Computed properties of Ca2IrSi (Amm2)

The starting structure is a calculated one from the Alexandria database (agm003173490).

Our DFT code relaxed the cell in r2SCAN, with our DFT code's soft PAW datasets, plane waves to 500 eV, Gaussian smearing of 0.1 eV. A copy was also relaxed with PBEsol (our DFT code).

Computing times, on virtual CPUs of a shared AMD EPYC server
Method | k-points | One run
r2SCAN (our DFT code) | 9×9×9 | 62 s on 1 CPU
PBEsol (our DFT code) | 9×9×9 | 40 s on 1 CPU
LAK (VASP) | 9×9×9 | not given
OFR2 (VASP) | 9×9×9 | not given
HSE06 (our DFT code) | 7×7×7 | 90 s on 2 CPUs
RPA@r2SCAN (VASP) | n/a | not given
One run is the wall time to compute the 4-atom cell from scratch, at fixed geometry with those k-points, plus any analysis of its bands, orbitals and charges, which differs between methods. The RPA's time for a cell covers about twenty starts of its program, on the primitive cell and several k-meshes, which count as one run.

The plasma energy is the unscreened one, from the bands' slopes on the Fermi surface, which was sampled on a fine grid of its own, and not on the k-mesh. It is not the plasmon's energy, which is shifted by transitions between bands. Among metals that have been measured, Drude fits to optical data mostly come within 10% of such values for simple and noble metals. They are up to about 40% lower for transition metals and their compounds, and lower still for strongly correlated ones. The mean over directions is a root mean square. Spin-orbit coupling can matter with Ir: in tests on metals with 5d elements, it lowered the plasma energy by 5% typically and 17% at most. The resistivity is only the part that phonons cause in a perfect, ordered crystal, by the Boltzmann equation with harmonic phonons and no thermal expansion. In tests, half of 74 compounds measured 1.1 to 2 times r2SCAN's value, or 1.2 to 2.1 times PBEsol's, in part from their defects. A quarter measured more, carbides often several times as much, and a few about a third less than was computed. Spin-orbit coupling is left out, and can matter with Ir: in tests with Ta, W, Re, Ir and Pt, leaving it out put the resistivity 4 to 36% low. The mean over directions is the inverse of the mean conductivity, and is near a polycrystal's value.

Orthorhombic, Amm2 (No. 38), with a = 4.127 Å, b = 4.574 Å, c = 10.228 Å
Si 2b (1/2, 0, 0.4031)
Ca 2a (0, 0, 0.0003), 2b (1/2, 0, 0.7105)
Ir 2a (0, 0, 0.3042)

At 0 K, r2SCAN finds no imaginary vibration in a supercell of 108 atoms. The RPA's numerical error is about 5 meV per atom in a crystal with a clear gap and 15 in one without, or at times three times that, so it doesn't resolve smaller differences. In RPA@r2SCAN (VASP), at the r2SCAN geometry, this crystal's formation energy from the elements is −0.501 eV/atom.

Method | Formation energy (eV/atom) | Volume per atom (Å³) | Resistivity from phonons at 300 K (mean over directions), in μΩ cm | Drude plasma energy (mean over directions), in eV
r2SCAN | −0.644 | 24.13 | 26.4 | 3.78
PBEsol | −0.549 | 23.45 | 33.7 | 3.45

It has no band gap in r2SCAN. It has none in HSE06 either.